Relaxed structures: Cs2LaLuS4

In Cs2LaLuS4, one La atom in 4 was replaced by Sr or Hf. All runs used one cell of 32 atoms, in which the atoms and the lattice relaxed.

Cs2LaLuS4 (P-3m1), relaxed in r2SCAN:
{"group": "P-3m1", "cell": {"a": 4.164, "c": 16.136}, "sites": [["Cs", "2d", "1/3", "2/3", 0.7432], ["La", "1a", 0, 0, 0], ["Lu", "1b", 0, 0, 0.5], ["S", "2d", "1/3", "2/3", 0.099], ["S", "2d", "1/3", "2/3", 0.4148]]}

Cs2LaLuS4 (P-3m1), relaxed in PBEsol:
{"group": "P-3m1", "cell": {"a": 4.116, "c": 15.845}, "sites": [["Cs", "2d", "1/3", "2/3", 0.7433], ["La", "1a", 0, 0, 0], ["Lu", "1b", 0, 0, 0.5], ["S", "2d", "1/3", "2/3", 0.0997], ["S", "2d", "1/3", "2/3", 0.4138]]}

Cs2LaLuS4 (P-3m1), relaxed in r2SCAN+rVV10:
{"group": "P-3m1", "cell": {"a": 4.136, "c": 16.046}, "sites": [["Cs", "2d", "1/3", "2/3", 0.7431], ["La", "1a", 0, 0, 0], ["Lu", "1b", 0, 0, 0.5], ["S", "2d", "1/3", "2/3", 0.0999], ["S", "2d", "1/3", "2/3", 0.4142]]}

Cs2LaLuS4 (P-3m1), relaxed in HSE06:
{"group": "P-3m1", "cell": {"a": 4.174, "c": 16.075}, "sites": [["Cs", "2d", "1/3", "2/3", 0.7438], ["La", "1a", 0, 0, 0], ["Lu", "1b", 0, 0, 0.5], ["S", "2d", "1/3", "2/3", 0.0984], ["S", "2d", "1/3", "2/3", 0.4142]]}

Sr substituting for La in Cs2LaLuS4 (P-3m1), 1 in 4, spin-polarized, relaxed in r2SCAN:
{"group": "P-3m1", "cell": {"a": 8.318, "c": 16.181}, "sites": [["Cs", "2d", "1/3", "2/3", 0.7434], ["Cs", "6i", 0.1662, 0.3325, 0.2547], ["La", "3e", 0, 0.5, 0], ["Lu", "1b", 0, 0, 0.5], ["Lu", "3f", 0, 0.5, 0.5], ["S", "2d", "1/3", "2/3", 0.0999], ["S", "2d", "1/3", "2/3", 0.4151], ["S", "6i", 0.1665, 0.3331, 0.5845], ["S", "6i", 0.1707, 0.3413, 0.8987], ["Sr", "1a", 0, 0, 0]]}

Sr substituting for La in Cs2LaLuS4 (P-3m1), 1 in 4, spin-polarized, relaxed in PBEsol:
{"group": "P-3m1", "cell": {"a": 8.22, "c": 15.887}, "sites": [["Cs", "2d", "1/3", "2/3", 0.7435], ["Cs", "6i", 0.1662, 0.3324, 0.2547], ["La", "3e", 0, 0.5, 0], ["Lu", "1b", 0, 0, 0.5], ["Lu", "3f", 0, 0.5, 0.5], ["S", "2d", "1/3", "2/3", 0.1007], ["S", "2d", "1/3", "2/3", 0.414], ["S", "6i", 0.1665, 0.3331, 0.5856], ["S", "6i", 0.1709, 0.3417, 0.8979], ["Sr", "1a", 0, 0, 0]]}

Sr substituting for La in Cs2LaLuS4 (P-3m1), 1 in 4, spin-polarized, relaxed in r2SCAN+rVV10:
{"group": "P-3m1", "cell": {"a": 8.258, "c": 16.097}, "sites": [["Cs", "2d", "1/3", "2/3", 0.7428], ["Cs", "6i", 0.1663, 0.3326, 0.2554], ["La", "3e", 0, 0.5, 0], ["Lu", "1b", 0, 0, 0.5], ["Lu", "3f", 0, 0.5, 0.5], ["S", "2d", "1/3", "2/3", 0.1009], ["S", "2d", "1/3", "2/3", 0.4144], ["S", "6i", 0.1665, 0.3331, 0.5852], ["S", "6i", 0.1706, 0.3412, 0.8978], ["Sr", "1a", 0, 0, 0]]}

Hf substituting for La in Cs2LaLuS4 (P-3m1), 1 in 4, spin-polarized, relaxed in r2SCAN:
{"group": "P-3m1", "cell": {"a": 8.179, "c": 16.108}, "sites": [["Cs", "2d", "1/3", "2/3", 0.7489], ["Cs", "6i", 0.1653, 0.3306, 0.2561], ["Hf", "1a", 0, 0, 0], ["La", "3e", 0, 0.5, 0], ["Lu", "1b", 0, 0, 0.5], ["Lu", "3f", 0, 0.5, 0.5], ["S", "2d", "1/3", "2/3", 0.1014], ["S", "2d", "1/3", "2/3", 0.4132], ["S", "6i", 0.1511, 0.3022, 0.907], ["S", "6i", 0.1671, 0.3342, 0.5872]]}

Hf substituting for La in Cs2LaLuS4 (P-3m1), 1 in 4, spin-polarized, relaxed in PBEsol:
{"group": "P-3m1", "cell": {"a": 8.077, "c": 15.828}, "sites": [["Cs", "2d", "1/3", "2/3", 0.7486], ["Cs", "6i", 0.1652, 0.3305, 0.2562], ["Hf", "1a", 0, 0, 0], ["La", "3e", 0, 0.5, 0], ["Lu", "1b", 0, 0, 0.5], ["Lu", "3f", 0, 0.5, 0.5], ["S", "2d", "1/3", "2/3", 0.1022], ["S", "2d", "1/3", "2/3", 0.4119], ["S", "6i", 0.1514, 0.3027, 0.906], ["S", "6i", 0.1671, 0.3342, 0.5884]]}

Hf substituting for La in Cs2LaLuS4 (P-3m1), 1 in 4, spin-polarized, relaxed in r2SCAN+rVV10:
{"group": "P-3m1", "cell": {"a": 8.125, "c": 16.017}, "sites": [["Cs", "2d", "1/3", "2/3", 0.7495], ["Cs", "6i", 0.1653, 0.3305, 0.2563], ["Hf", "1a", 0, 0, 0], ["La", "3e", 0, 0.5, 0], ["Lu", "1b", 0, 0, 0.5], ["Lu", "3f", 0, 0.5, 0.5], ["S", "2d", "1/3", "2/3", 0.1024], ["S", "2d", "1/3", "2/3", 0.4125], ["S", "6i", 0.1512, 0.3023, 0.9061], ["S", "6i", 0.1672, 0.3343, 0.5879]]}

Hf substituting for La in Cs2LaLuS4 (P-3m1), 1 in 4, spin-polarized, relaxed in HSE06:
{"group": "P-3m1", "cell": {"a": 8.194, "c": 16.059}, "sites": [["Cs", "2d", "1/3", "2/3", 0.7496], ["Cs", "6i", 0.1652, 0.3303, 0.2551], ["Hf", "1a", 0, 0, 0], ["La", "3e", 0, 0.5, 0], ["Lu", "1b", 0, 0, 0.5], ["Lu", "3f", 0, 0.5, 0.5], ["S", "2d", "1/3", "2/3", 0.1025], ["S", "2d", "1/3", "2/3", 0.4127], ["S", "6i", 0.151, 0.302, 0.9074], ["S", "6i", 0.1671, 0.3342, 0.5877]]}
